Crystal record: Ba2PdPH (P21/m)

The starting structure is a calculated one from the Alexandria database (agm005002013).

Method
HSE06: hybrid DFT (VASP), gave the structure
r2SCAN: meta-GGA DFT (VASP), relaxed for itself
PET-OMAD-S: machine-learned potential, relaxed for itself
GLLB-SC: DFT with a model potential (GPAW), at the HSE06 geometry

Computing times, on virtual CPUs of a shared Intel Xeon server
Method | k-points | One run
HSE06 (VASP) | 3×4×2 | not given
r2SCAN (VASP) | 4×6×3 | not given
GLLB-SC (GPAW) | 4×6×3 | 5.6 min on 2 CPUs
mTASK (VASP) | 4×6×3 | not given
N12-SX (VASP) | 2×3×2 | not given
PET-OMAD-S | n/a | under 1 s on 1 CPU
One run is the wall time to compute the 10-atom cell from scratch, at fixed geometry with those k-points, plus any analysis of its bands, orbitals and charges, which differs between methods. Semilocal runs correct the energies, forces and stresses of HSE06 (VASP) for a coarse k-mesh, and a single run's time leaves them out.

The formation energy's elemental references include orthorhombic P. The HSE06 k-mesh is coarse, which can put its gap about 0.05 eV off.

Structure
The crystal is monoclinic (P21/m). Its primitive cell in POSCAR format:
Ba2PdPH
1.0
6.9155 0 0.0008
0 4.4602 0
-2.7041 0 8.2892
H P Pd Ba
2 2 2 4
Direct
0.8371 0.75 0.8384
0.1629 0.25 0.1616
0.633 0.75 0.2877
0.367 0.25 0.7123
0.5712 0.75 0.7645
0.4288 0.25 0.2355
0.231 0.75 0.4226
0.769 0.25 0.5774
0.25 0.75 0.9476
0.75 0.25 0.0524

Stability
At 0 K, PBEsol in the program VASP finds no imaginary vibration at the zone centre.

Properties
Property | Method and value
Band gap (eV) | HSE06 gives 0.85, r2SCAN gives 0.41, GLLB-SC gives 1.01
Formation energy (eV/atom) | HSE06 gives −0.927, r2SCAN gives −0.916, PET-OMAD-S gives −0.818
Volume per atom (Å³) | HSE06 gives 25.57, r2SCAN gives 25.56, PET-OMAD-S gives 24.83
Bulk modulus (GPa) | PET-OMAD-S gives 32
Harmonic-mean electron mass (m_e) | r2SCAN gives 0.635, GLLB-SC gives 0.702
Harmonic-mean hole mass (m_e) | r2SCAN gives 0.37, GLLB-SC gives 0.39
Highest TO phonon at Γ (cm⁻¹) | PET-OMAD-S gives 1345

In HSE06 the gap is indirect; the valence edge is mainly Pd d and P p.